Crystal record: PbSnSSe (Cm)

The starting structure is that of PbS (Cmcm), with 1/2 of the Pb replaced by Sn and 1/2 of the S replaced by Se in one ordered arrangement.

PBEsol: plane-wave DFT (our DFT code), gave the structure
HSE06: hybrid DFT (our DFT code), relaxed for itself
MACE-MPA-0: machine-learned potential, relaxed for itself

Computing times, on virtual CPUs of a shared AMD EPYC server
Method | k-points | One run
PBEsol (our DFT code) | 6×6×6 | 88 s on 1 CPU
r2SCAN (our DFT code) | 6×6×6 | 81 s on 1 CPU
r2SCAN0 (our DFT code) | 4×4×4 | 2.9 min on 2 CPUs
HSE06 (our DFT code) | 4×4×4 | 2.6 min on 2 CPUs
HSE06 (VASP) | 4×4×4 | not given
MACE-MPA-0 | n/a | under 1 s on 1 CPU
One run is the wall time to compute the 8-atom cell from scratch, at fixed geometry with those k-points, plus any analysis of its bands, orbitals and charges, which differs between methods. Semilocal runs correct the energies, forces and stresses of r2SCAN0 (our DFT code) and HSE06 (our DFT code) for a coarse k-mesh, and a single run's time leaves them out.

Spin-orbit coupling is left out of the properties listed below, though the crystal holds Pb. The formation energy's elemental references include the S8 molecule. The HSE06 k-mesh is coarse, which can put its gap about 0.05 eV off.

data_PbSnSSe
_symmetry_space_group_name_H-M 'Cm'
_symmetry_Int_Tables_number 8
_cell_length_a 14.276
_cell_length_b 4.146
_cell_length_c 8.565
_cell_angle_alpha 90
_cell_angle_beta 126.12
_cell_angle_gamma 90
loop_
_atom_site_label
_atom_site_fract_x
_atom_site_fract_y
_atom_site_fract_z
S1 0.6455 0 0.7881
S2 0.6435 0 0.2797
Se1 0.3641 0 0.7414
Se2 0.3579 0 0.2471
Sn1 0.8662 0 0.4882
Sn2 0.1225 0 0.9731
Pb1 0.8797 0 0.9959
Pb2 0.1207 0 0.4864

Property | Method and value
Band gap (eV) | PBEsol gives 0.59, HSE06 gives 1.33
Formation energy (eV/atom) | PBEsol gives −0.484, HSE06 gives −0.484, MACE-MPA-0 gives −0.474
Volume per atom (Å³) | PBEsol gives 25.59, HSE06 gives 27.64, MACE-MPA-0 gives 28.51
Bulk modulus (GPa) | PBEsol gives 35

In PBEsol the gap is nearly direct; the conduction edge is mainly Pb p and Sn p. r2SCAN0 typically makes a semiconductor's gap 0.7 eV too wide. The hybrid r2SCAN0 in our DFT code disagrees on the band gap, giving 2.20 eV.

The polar vibrations of monochalcogenides of Ge, Sn or Pb are sensitive to the pseudopotential, the basis and, with a narrow gap or none, the k-mesh. Under one functional, two programs can differ on them by tens of cm⁻¹, and even on whether the cell is stable, so a difference between methods needn't come from the functional. At 0 K, PBEsol finds no imaginary vibration at the zone centre, though MACE-MPA-0 finds almost no stiffness against one strain.